Relaxed structures: Hf2Mo4CN5

One point defect at a time was put into Hf2Mo4CN5: C-on-N antisite (site 2 of 3); Mo vacancy (site 2 of 2); Hf vacancy. The perfect cell has 36 atoms. Its lattice was held, and the atoms relaxed.

Hf2Mo4CN5 (C2), relaxed in r2SCAN:
{"group": "C2", "cell": {"a": 8.799, "b": 5.088, "c": 6.44, "beta": 117.03}, "sites": [["C", "2a", 0, 0.0752, 0], ["Hf", "4c", 0.0837, 0.4208, 0.2549], ["Mo", "4c", 0.0792, 0.9151, 0.7515], ["Mo", "4c", 0.244, 0.9219, 0.2454], ["N", "2b", 0, 0.2413, 0.5], ["N", "4c", 0.1665, 0.7529, 0.5013], ["N", "4c", 0.169, 0.5809, 0.0018]]}

Hf2Mo4CN5 (C2), relaxed in PBEsol:
{"group": "C2", "cell": {"a": 8.734, "b": 5.034, "c": 6.421, "beta": 116.95}, "sites": [["C", "2a", 0, 0.0715, 0], ["Hf", "4c", 0.084, 0.4202, 0.254], ["Mo", "4c", 0.0813, 0.9171, 0.7513], ["Mo", "4c", 0.2467, 0.9197, 0.2469], ["N", "2b", 0, 0.2406, 0.5], ["N", "4c", 0.1652, 0.754, 0.5001], ["N", "4c", 0.17, 0.583, 0.0011]]}

A neutral C-on-N antisite (site 2 of 3) in Hf2Mo4CN5 (C2), 36-atom cell, relaxed in r2SCAN:
36
Lattice="-2.9301 0 5.735 5.8692 0 5.7396 -4.3996 7.6318 -0.0023" pbc="T T T"
Mo -1.431 4.637 1.424
Mo -2.956 7.257 1.393
Hf -0.009 2.146 1.465
N -1.462 1.228 2.865
N 1.475 1.283 2.859
N -2.93 3.831 2.864
N -0.011 3.841 2.868
N -1.46 6.306 2.851
N -4.415 6.371 2.885
Hf -2.917 2.138 4.272
Mo 0.051 2.111 4.339
Mo 2.894 2.122 4.315
Mo -4.358 4.674 4.332
Mo -1.512 4.667 4.309
Hf 1.477 4.678 4.274
Mo -5.889 7.228 4.313
Hf -2.899 7.214 4.26
Mo 0.048 7.23 4.336
C -2.942 0.378 5.742
C -0.048 0.433 5.728
N 2.961 0.425 5.746
C 1.465 2.931 5.74
N -4.415 2.953 5.725
N -1.454 2.976 5.747
N -5.85 5.5 5.737
C -2.945 5.469 5.737
N -0.014 5.502 5.724
Mo 2.903 2.164 7.14
Mo -1.494 4.714 7.14
Mo 0.046 2.077 7.155
Hf 1.458 4.688 7.203
Hf -2.917 7.221 7.207
Mo 0.041 7.175 7.165
N 1.463 1.289 8.612
N 0.001 3.783 8.606
N -1.456 6.365 8.606

A neutral C-on-N antisite (site 2 of 3) in Hf2Mo4CN5 (C2), 36-atom cell, relaxed in PBEsol:
36
Lattice="-2.9106 0 5.7231 5.8236 0 5.7243 -4.3671 7.5507 -0.0006" pbc="T T T"
Mo -1.437 4.611 1.422
Mo -2.922 7.154 1.401
Hf -0.004 2.117 1.455
N -1.451 6.239 2.85
N -1.45 1.211 2.865
N 1.472 1.278 2.859
N -2.899 3.796 2.862
N -0.017 3.807 2.852
N -4.393 6.309 2.875
Hf -2.904 2.114 4.269
Mo 0.024 2.093 4.319
Mo 2.892 2.108 4.302
Mo -4.35 4.617 4.315
Mo -1.477 4.621 4.298
Hf 1.458 4.63 4.27
Mo -5.834 7.148 4.304
Hf -2.888 7.137 4.257
Mo 0.024 7.139 4.316
C -2.921 0.358 5.727
C -0.057 0.438 5.718
N 2.944 0.426 5.728
N -4.393 2.932 5.718
N -1.434 2.949 5.729
C 1.46 2.881 5.726
N -5.799 5.449 5.726
C -2.918 5.393 5.722
N -0.024 5.454 5.718
Mo 0.026 2.081 7.142
Mo 2.894 2.116 7.131
Mo -1.471 4.637 7.134
Hf 1.449 4.633 7.182
Hf -2.898 7.142 7.184
Mo 0.021 7.123 7.15
N 1.441 1.279 8.585
N -0.001 3.741 8.592
N -1.442 6.302 8.586

A neutral Mo vacancy (site 2 of 2) in Hf2Mo4CN5 (C2), 36-atom cell, relaxed in r2SCAN:
35
Lattice="-2.9301 0 5.735 5.8692 0 5.7396 -4.3996 7.6318 -0.0023" pbc="T T T"
C -0.104 0.266 0.094
Mo -1.339 4.587 1.411
Hf 0.112 1.985 1.522
N -2.896 3.81 2.807
N 0.032 3.794 2.826
N -1.462 1.233 2.864
N -1.446 6.203 2.864
N 1.563 1.413 2.976
N -4.573 6.356 3.045
Hf -2.935 7.191 4.027
Hf -2.93 2.144 4.295
Mo 2.967 2.205 4.332
Mo -4.396 4.506 4.349
Mo -1.459 4.606 4.293
Hf 1.494 4.702 4.265
Mo 0.049 7.199 4.316
Mo -0.047 2.163 4.355
Mo -5.973 7.375 4.448
N 0.025 0.521 5.622
N 2.892 0.414 5.692
C 1.496 2.971 5.746
N -5.775 5.411 5.657
C -2.902 5.464 5.659
N -0.01 5.503 5.727
N -4.356 2.899 5.822
N -1.442 2.96 5.827
Mo 2.885 2.072 7.143
Mo -1.511 4.692 7.129
Hf -3.129 7.215 7.105
Mo 0.144 2.248 7.17
Hf 1.583 4.918 7.212
Mo -0.149 7.268 7.157
N 1.451 1.256 8.589
N 0.064 3.83 8.568
N -1.541 6.402 8.618

A neutral Mo vacancy (site 2 of 2) in Hf2Mo4CN5 (C2), 36-atom cell, relaxed in PBEsol:
35
Lattice="-2.9106 0 5.7231 5.8236 0 5.7243 -4.3671 7.5507 -0.0006" pbc="T T T"
C -0.108 0.281 0.059
Mo -1.366 4.52 1.412
Hf 0.097 1.971 1.499
N -2.877 3.773 2.823
N 0.019 3.761 2.823
N -1.452 1.218 2.865
N 1.558 1.4 2.943
N -1.437 6.133 2.856
N -4.55 6.297 3.008
Hf -2.918 7.123 4.059
Hf -2.905 2.108 4.291
Mo -0.011 2.119 4.336
Mo 2.925 2.142 4.314
Mo -4.356 4.52 4.332
Mo -1.46 4.586 4.28
Hf 1.471 4.646 4.258
Mo 0.027 7.13 4.304
Mo -5.905 7.249 4.417
N 0.021 0.514 5.626
N 2.879 0.414 5.698
C 1.487 2.926 5.735
N -5.728 5.358 5.66
C -2.886 5.396 5.673
N -0.023 5.454 5.713
N -4.34 2.886 5.782
N -1.419 2.931 5.786
Mo 2.891 2.086 7.139
Mo -1.47 4.639 7.123
Hf -3.094 7.142 7.111
Mo 0.106 2.225 7.154
Hf 1.557 4.832 7.183
Mo -0.137 7.165 7.154
N 1.442 1.261 8.568
N 0.055 3.779 8.569
N -1.528 6.331 8.594

A neutral Hf vacancy in Hf2Mo4CN5 (C2), 36-atom cell, relaxed in r2SCAN:
35
Lattice="-2.9301 0 5.735 5.8692 0 5.7396 -4.3996 7.6318 -0.0023" pbc="T T T"
Mo -1.411 4.589 1.427
Hf -0.002 2.154 1.467
Mo -3.066 7.246 1.48
N -1.437 6.313 2.77
N -1.436 1.214 2.897
N 1.479 1.247 2.878
N -0.027 3.816 2.941
N -2.931 3.884 2.899
N -4.397 6.376 2.868
Mo 2.829 1.958 4.323
Hf -2.928 2.137 4.262
Hf 1.473 4.688 4.255
Mo -4.331 4.863 4.319
Mo -1.537 4.897 4.269
Mo -5.801 7.187 4.339
Mo -0.08 7.218 4.306
Mo 0.111 1.946 4.36
C -2.932 0.373 5.689
C 1.475 2.904 5.724
N -4.415 2.963 5.663
N -1.433 2.955 5.665
N -0.027 5.517 5.724
N -0.074 0.45 5.84
N 3.006 0.454 5.815
C -2.915 5.388 5.75
N -5.845 5.514 5.77
Mo 2.942 2.192 7.139
Mo -1.494 4.614 7.122
Hf -2.931 7.246 7.078
Mo -0.001 2.189 7.177
Hf 1.45 4.662 7.192
Mo 0.098 7.23 7.17
N 1.453 1.262 8.569
N -1.456 6.375 8.577
N 0.014 3.756 8.678

A neutral Hf vacancy in Hf2Mo4CN5 (C2), 36-atom cell, relaxed in PBEsol:
35
Lattice="-2.9106 0 5.7231 5.8236 0 5.7243 -4.3671 7.5507 -0.0006" pbc="T T T"
Mo -1.428 4.601 1.421
Hf 0 2.119 1.465
Mo -2.972 7.156 1.491
N -1.426 6.25 2.801
N -1.439 1.203 2.881
N 1.469 1.246 2.887
N -2.9 3.83 2.882
N -0.026 3.794 2.885
N -4.377 6.311 2.866
Mo 0.068 1.993 4.335
Mo 2.831 1.989 4.304
Hf -2.91 2.117 4.265
Hf 1.461 4.629 4.255
Mo -4.306 4.75 4.31
Mo -1.508 4.753 4.27
Mo -5.777 7.128 4.328
Mo -0.053 7.144 4.296
C -2.91 0.354 5.711
N -4.394 2.935 5.69
N -1.426 2.936 5.698
C 1.459 2.866 5.716
C -2.9 5.332 5.728
N -5.795 5.457 5.736
N -0.03 5.462 5.71
N -0.078 0.442 5.778
N 2.983 0.445 5.759
Mo 2.916 2.124 7.125
Mo -1.474 4.613 7.107
Hf -2.916 7.169 7.071
Mo -0.002 2.121 7.159
Hf 1.444 4.623 7.177
Mo 0.048 7.143 7.154
N 1.432 1.253 8.562
N 0.011 3.712 8.629
N -1.449 6.314 8.565
